Relaxed structures: InCu7O4

In InCu7O4, one Cu atom in 14 (site 1 of 4) was replaced by Mg or Zn. All runs used one cell of 24 atoms, in which the atoms and the lattice relaxed.

InCu7O4 (C2/m), relaxed in r2SCAN (VASP):
{"group": "C2/m", "cell": {"a": 6.352, "b": 5.981, "c": 9.123, "beta": 99.97}, "sites": [["Cu", "2a", 0, 0, 0], ["Cu", "2b", 0, 0.5, 0], ["Cu", "2d", 0, 0.5, 0.5], ["Cu", "8j", 0.2144, 0.2544, 0.777], ["In", "2c", 0, 0, 0.5], ["O", "4i", 0.2194, 0.5, 0.6586], ["O", "4i", 0.2234, 0, 0.893]]}

Mg substituting for Cu (site 1 of 4) in InCu7O4 (C2/m), 1 in 14, relaxed in r2SCAN (VASP):
24
Lattice="0.4529 5.9356 0.2132 -5.9554 -0.4971 -0.7422 -1.8295 3.1326 9.5055" pbc="T T T"
Cu -2.495 5.688 -0.146
O -4.103 5.551 0.751
O -1.589 2.744 0.971
Cu -4.452 1.225 1.514
Cu -1.45 1.18 1.976
Cu -1.335 4.246 2.004
Mg -4.724 4.469 2.231
O -4.358 2.637 2.675
O -0.666 5.546 3.13
Cu -5.336 2.583 4.245
In -2.451 2.866 4.331
Cu -1.657 5.858 4.686
In -4.7 5.686 4.92
O -6.369 2.826 5.727
O -2.812 6.077 6.14
Cu -6.144 4.235 6.857
Cu -5.944 7.25 6.958
Cu -2.96 4.603 7.258
Cu -2.753 7.516 7.297
O -6.11 5.711 7.992
O -3.169 3.035 8.238
Cu -7.71 2.687 8.715
Cu -4.724 5.761 9.192
Cu -1.802 6.006 9.56

Mg substituting for Cu (site 1 of 4) in InCu7O4 (C2/m), 1 in 14, relaxed in PBE (VASP):
24
Lattice="0.3854 6.0267 0.1717 -6.0876 -0.4222 -0.7283 -1.9344 3.1424 9.5212" pbc="T T T"
Cu -3.034 -0.199 -0.362
O -4.284 5.72 0.71
O -1.646 2.779 0.95
Cu -4.596 1.314 1.543
Cu -1.481 1.2 1.968
Cu -1.436 4.323 1.973
Mg -4.929 4.587 2.166
O -4.503 2.768 2.683
O -0.756 5.647 3.104
Cu -5.47 2.707 4.273
In -2.516 2.907 4.378
Cu -1.787 5.92 4.658
In -4.913 5.829 4.905
O -6.549 2.889 5.749
O -2.955 6.135 6.12
Cu -6.359 4.325 6.882
Cu -6.192 7.395 6.959
Cu -3.121 4.639 7.239
Cu -2.922 7.598 7.281
O -6.35 5.839 8.006
O -3.331 3.064 8.247
Cu -7.969 2.784 8.736
Cu -4.926 5.844 9.195
Cu -1.935 6.065 9.562

Zn substituting for Cu (site 1 of 4) in InCu7O4 (C2/m), 1 in 14, relaxed in r2SCAN (VASP):
24
Lattice="0.1793 5.943 0.1407 -6.1465 -0.2024 -0.6515 -2.1208 3.1058 9.1197" pbc="T T T"
Cu -6.064 -0.1 -0.608
Cu -3.028 -0.055 -0.223
Cu -0.002 2.938 0.069
O -4.48 5.899 0.802
O -1.688 2.785 0.893
Zn -5.028 4.068 1.273
Cu -4.502 1.452 1.78
Cu -1.626 1.247 1.943
Cu -1.425 4.271 1.992
O -4.318 3.055 2.742
O -1.187 5.695 3.119
Cu -5.531 3.062 4.118
In -5.426 6.006 4.321
In -2.501 2.877 4.398
Cu -2.361 5.87 4.519
O -6.819 3.042 5.416
O -3.571 6.055 5.903
Cu -6.692 4.469 6.536
Cu -6.59 7.492 6.601
Cu -3.506 4.574 6.98
Cu -3.42 7.502 7.028
O -6.631 5.955 7.62
O -3.513 3.034 8.013
Cu -5.208 5.915 8.809

Zn substituting for Cu (site 1 of 4) in InCu7O4 (C2/m), 1 in 14, relaxed in PBE (VASP):
24
Lattice="0.0713 6.038 0.0371 -6.4106 -0.0762 -0.5823 -2.3636 3.0452 8.9991" pbc="T T T"
Cu -6.35 -0.006 -0.538
Cu -3.173 0.02 -0.236
O -4.764 6.052 0.685
O -1.797 2.917 0.829
Zn -5.348 4.23 1.288
Cu -4.704 1.542 1.748
Cu -1.753 1.374 1.905
Cu -1.534 4.449 1.912
O -4.594 3.15 2.735
O -1.427 5.932 3.028
Cu -5.852 3.082 4.09
In -5.861 6.097 4.199
In -2.71 2.963 4.355
Cu -2.651 5.991 4.407
O -7.171 3.013 5.378
O -3.912 6.057 5.765
Cu -7.121 4.482 6.489
Cu -7.078 7.56 6.5
Cu -3.833 4.563 6.854
Cu -3.798 7.542 6.869
O -7.147 6.015 7.549
O -3.842 3.027 7.924
Cu -5.643 5.96 8.683
Cu -2.444 6.034 8.99
